Orthorhombic GdYSc2O6 from first principles

GdYSc2O6 was modelled from GdScO3 (Pnma) by replacing 50% of the Gd by Y in an ordered pattern.

How was it computed?
We optimised the atoms and lattice with plane-wave PBEsol in our DFT code, keeping the symmetry. We then ran optB88-vdW+U (VASP; U = 6 eV on Gd f) on the result. For comparison we relaxed it with the hybrid HSE06 (our DFT code).

Computing times, on virtual CPUs of a shared AMD EPYC server
Method | k-points | One run
PBEsol (our DFT code) | 4×3×4 | 2.1 min on 1 CPU
optB88-vdW+U (VASP) | 4×3×4 | not given
r2SCAN (our DFT code) | 4×3×4 | 63 s on 2 CPUs
SCAN+rVV10 (VASP) | 4×3×4 | not given
HISS (our DFT code) | 3×2×3 | 3.1 min on 2 CPUs
HSE06 (our DFT code) | 3×2×3 | 2.9 min on 2 CPUs
One run is the wall time to compute the 20-atom cell from scratch, at fixed geometry with those k-points, plus any analysis of its bands, orbitals and charges, which differs between methods. Semilocal runs correct the energies, forces and stresses of HISS (our DFT code) and HSE06 (our DFT code) for a coarse k-mesh, and a single run's time leaves them out.

PBEsol: Without U the 4f levels lie too near the Fermi level. HSE06: An open 4f shell can settle in one of several states, which need not be the lowest. optB88-vdW+U: An open 4f shell can settle in one of several states. The HSE06 k-mesh is coarse, which can put its gap about 0.05 eV off. Bulk GdYSc2O6 was computed with parallel spins. At its relaxed geometry under PBEsol, one antiparallel start ends within 15 meV per magnetic atom, so the true order is left open.

Where are the atoms?
Orthorhombic, Pmn21 (No. 31), with a = 7.884 Å, b = 5.700 Å, c = 5.418 Å
O 2a (0, 0.806, 0.123), 2a (0, 0.302, 0.369), 4b (0.317, 0.052, 0.195), 4b (0.316, 0.558, 0.310)
Sc 4b (0.250, 0.251, 0.500)
Y 2a (0, 0.186, 0.979)
Gd 2a (0, 0.690, 0.518)

What is known of its stability?
At 0 K, PBEsol finds no imaginary vibration at the zone centre.

What does the calculation predict?
Band gap (eV): PBEsol gives 3.43, HSE06 gives 6.24, optB88-vdW+U gives 4.46
Formation energy (eV/atom): PBEsol gives −3.617, HSE06 gives −3.690
Spin moment per atom (μB): PBEsol gives 0.70, HSE06 gives 0.70, optB88-vdW+U gives 0.70
Volume per atom (Å³): PBEsol gives 12.18, HSE06 gives 12.35
Bulk modulus (GPa): PBEsol gives 176

In PBEsol the valence edge is mainly O p; the conduction edge is mainly Gd f.